Relaxed structures: HfPtPb

The outermost plane of Pb on both faces of a (110) film of HfPtPb was replaced by Si, Ge or Sn. The film has 15 atoms in its cell. They relaxed, at the in-plane lattice that an earlier step gave it.

A (110) film of HfPtPb, about 11 Å thick, relaxed in PBEsol:
15
Lattice="6.4003 0 0 0 4.5257 0 0 0 22.0514" pbc="T T F"
Pb 0.216 2.263 6.083
Pt 4.791 0 6.626
Hf 3.297 2.263 6.671
Hf 6.33 0 8.721
Pt 1.542 2.263 8.73
Pb 3.1 0 8.808
Pt 4.739 0 11.026
Hf 3.153 2.263 11.026
Pb 6.358 2.263 11.026
Pb 3.1 0 13.243
Hf 6.33 0 13.33
Pt 1.542 2.263 13.321
Pt 4.791 0 15.426
Hf 3.297 2.263 15.381
Pb 0.216 2.263 15.968

A (110) film of HfPtPb, about 11 Å thick, with Si for the outermost Pb, relaxed in PBEsol:
15
Lattice="6.4003 0 0 0 4.5257 0 0 0 22.9003" pbc="T T F"
Hf 3.419 2.263 7.04
Pt 4.878 0 7.124
Si 6.102 2.263 7.353
Pt 1.558 2.263 9.029
Hf 0.036 0 9.189
Pb 3.159 0 9.246
Pt 4.813 0 11.45
Pb 0.055 2.263 11.45
Hf 3.23 2.263 11.45
Hf 0.036 0 13.711
Pb 3.159 0 13.654
Pt 1.558 2.263 13.871
Si 6.102 2.263 15.548
Pt 4.878 0 15.777
Hf 3.419 2.263 15.86

A (110) film of HfPtPb, about 11 Å thick, with Ge for the outermost Pb, relaxed in PBEsol:
15
Lattice="6.4003 0 0 0 4.5257 0 0 0 22.9003" pbc="T T F"
Hf 3.368 2.263 7.038
Pt 4.819 0 7.102
Ge 6.165 2.263 7.214
Pt 1.593 2.263 9.088
Hf 0.032 0 9.166
Pb 3.169 0 9.26
Pt 4.829 0 11.45
Pb 0.047 2.263 11.45
Hf 3.235 2.263 11.45
Pb 3.169 0 13.64
Hf 0.032 0 13.734
Pt 1.593 2.263 13.812
Ge 6.165 2.263 15.686
Pt 4.819 0 15.799
Hf 3.368 2.263 15.863

A (110) film of HfPtPb, about 11 Å thick, with Sn for the outermost Pb, relaxed in PBEsol:
15
Lattice="6.4003 0 0 0 4.5257 0 0 0 22.9003" pbc="T T F"
Sn 0.128 2.263 6.705
Pt 4.814 0 7.062
Hf 3.266 2.263 7.063
Hf 6.35 0 9.146
Pb 3.126 0 9.225
Pt 1.568 2.263 9.151
Pt 4.751 0 11.45
Hf 3.171 2.263 11.45
Pb 6.376 2.263 11.45
Pb 3.126 0 13.675
Pt 1.568 2.263 13.749
Hf 6.35 0 13.754
Pt 4.814 0 15.839
Hf 3.266 2.263 15.838
Sn 0.128 2.263 16.196
